Relaxed structures: ThSb2

One point defect at a time was put into strained ThSb2: Sb vacancy (5-fold site); Th vacancy; B interstitial. The perfect cell has 24 atoms. Its lattice was held, and the atoms relaxed.

ThSb2 (Cmme), under +1.5% of biaxial strain in the (110) plane, relaxed in PBEsol:
{"group": "Cmme", "cell": {"a": 6.13, "b": 6.267, "c": 9.134}, "sites": [["Sb", "4a", 0.25, 0, 0], ["Sb", "4g", 0, 0.25, 0.3652], ["Th", "4g", 0, 0.25, 0.7244]]}

A neutral Sb vacancy (5-fold site) in ThSb2 (Cmme), under +1.5% of biaxial strain in the (110) plane, 24-atom cell, relaxed in PBEsol:
{"group": "Fmm2", "cell": {"a": 12.26, "b": 12.534, "c": 18.268}, "sites": [["Sb", "4a", 0, 0, 0.817], ["Sb", "8b", 0.25, 0.25, 0.3178], ["Sb", "8c", 0, 0.2471, 0.1846], ["Sb", "8d", 0.2471, 0, 0.1849], ["Sb", "16e", 0.1238, 0.1239, 0.498], ["Sb", "16e", 0.1253, 0.1244, 0.9999], ["Th", "4a", 0, 0, 0.1342], ["Th", "4a", 0, 0, 0.6381], ["Th", "8b", 0.25, 0.25, 0.1378], ["Th", "8c", 0, 0.2417, 0.8631], ["Th", "8d", 0.245, 0, 0.8625]]}

A neutral Th vacancy in ThSb2 (Cmme), under +1.5% of biaxial strain in the (110) plane, 24-atom cell, relaxed in PBEsol:
{"group": "Fmm2", "cell": {"a": 12.26, "b": 12.534, "c": 18.268}, "sites": [["Sb", "4a", 0, 0, 0.3199], ["Sb", "4a", 0, 0, 0.8155], ["Sb", "8b", 0.25, 0.25, 0.3187], ["Sb", "8c", 0, 0.2472, 0.6829], ["Sb", "8d", 0.2463, 0, 0.1817], ["Sb", "16e", 0.124, 0.1239, 0.0023], ["Sb", "16e", 0.125, 0.1255, 0.4981], ["Th", "4a", 0, 0, 0.6373], ["Th", "8b", 0.25, 0.25, 0.1379], ["Th", "8c", 0, 0.2484, 0.8613], ["Th", "8d", 0.2489, 0, 0.861]]}

A neutral B interstitial in ThSb2 (Cmme), under +1.5% of biaxial strain in the (110) plane, 24-atom cell, relaxed in PBEsol:
{"group": "F222", "cell": {"a": 12.26, "b": 12.534, "c": 18.268}, "sites": [["B", "4b", 0, 0, 0.5], ["Sb", "4c", 0.25, 0.25, 0.25], ["Sb", "4d", 0.25, 0.25, 0.75], ["Sb", "8g", 0, 0, 0.2499], ["Sb", "8i", 0.25, 0.0007, 0.75], ["Sb", "8j", 0.001, 0.25, 0.75], ["Sb", "16k", 0.1218, 0.1205, 0.5651], ["Sb", "16k", 0.126, 0.126, 0.0669], ["Th", "16k", 0.1221, 0.1213, 0.8891], ["Th", "16k", 0.1269, 0.1272, 0.3843]]}

A neutral B interstitial in ThSb2 (Cmme), under +1.5% of biaxial strain in the (110) plane, 24-atom cell, relaxed in r2SCAN+rVV10:
{"group": "F222", "cell": {"a": 12.408, "b": 12.534, "c": 18.268}, "sites": [["B", "4b", 0, 0, 0.5], ["Sb", "4c", 0.25, 0.25, 0.25], ["Sb", "4d", 0.25, 0.25, 0.75], ["Sb", "8g", 0, 0, 0.2499], ["Sb", "8i", 0.25, 0.001, 0.75], ["Sb", "8j", 0.0012, 0.25, 0.75], ["Sb", "16k", 0.1203, 0.1196, 0.5651], ["Sb", "16k", 0.1258, 0.1256, 0.0665], ["Th", "16k", 0.1219, 0.1215, 0.8891], ["Th", "16k", 0.1276, 0.1279, 0.3838]]}
